Relaxed structures: TbTlSe2

Films of TbTlSe2 with (11-20) faces were cut to different thicknesses. Each has the bulk's composition, and bare surfaces. The in-plane lattice was held at the bulk's, and all atoms relaxed.

TbTlSe2 (R-3m), spin-polarized, relaxed in PBEsol (our DFT code):
{"group": "R-3m", "cell": {"a": 4.128, "c": 22.731}, "sites": [["Se", "6c", 0, 0, 0.2361], ["Tb", "3b", 0, 0, 0.5], ["Tl", "3a", 0, 0, 0]]}

TbTlSe2 (R-3m), spin-polarized, relaxed in r2SCAN (VASP):
{"group": "R-3m", "cell": {"a": 4.18, "c": 23.214}, "sites": [["Se", "6c", 0, 0, 0.2349], ["Tb", "3b", 0, 0, 0.5], ["Tl", "3a", 0, 0, 0]]}

The (11-20) surface of TbTlSe2 (R-3m), 4.1 Å film, spin-polarized, relaxed in PBEsol (our DFT code):
8
Lattice="7.9427 -0.0002 0 -2.1455 6.8209 0 0 0 15.0641" pbc="T T F"
Se 1.733 1.528 6.477
Tl -1.073 3.41 6.548
Se 4.064 5.293 6.477
Tb 3.971 0 7.03
Tb 2.899 3.41 8.034
Tl 0 0 8.516
Se 5.137 1.882 8.587
Se 0.661 4.938 8.587

The (11-20) surface of TbTlSe2 (R-3m), 6.2 Å film, spin-polarized, relaxed in PBEsol (our DFT code):
12
Lattice="7.9427 -0.0002 0 -2.1455 6.8209 0 0 0 17.1282" pbc="T T F"
Se 1.863 1.714 6.52
Tl -1.073 3.41 6.452
Se 3.935 5.106 6.52
Tb 3.971 0 6.738
Tl 0 0 8.564
Se 5.234 1.709 8.564
Tb 2.899 3.41 8.564
Se 0.563 5.112 8.564
Tb 3.971 0 10.391
Se 1.863 1.714 10.608
Se 3.935 5.106 10.608
Tl -1.073 3.41 10.676
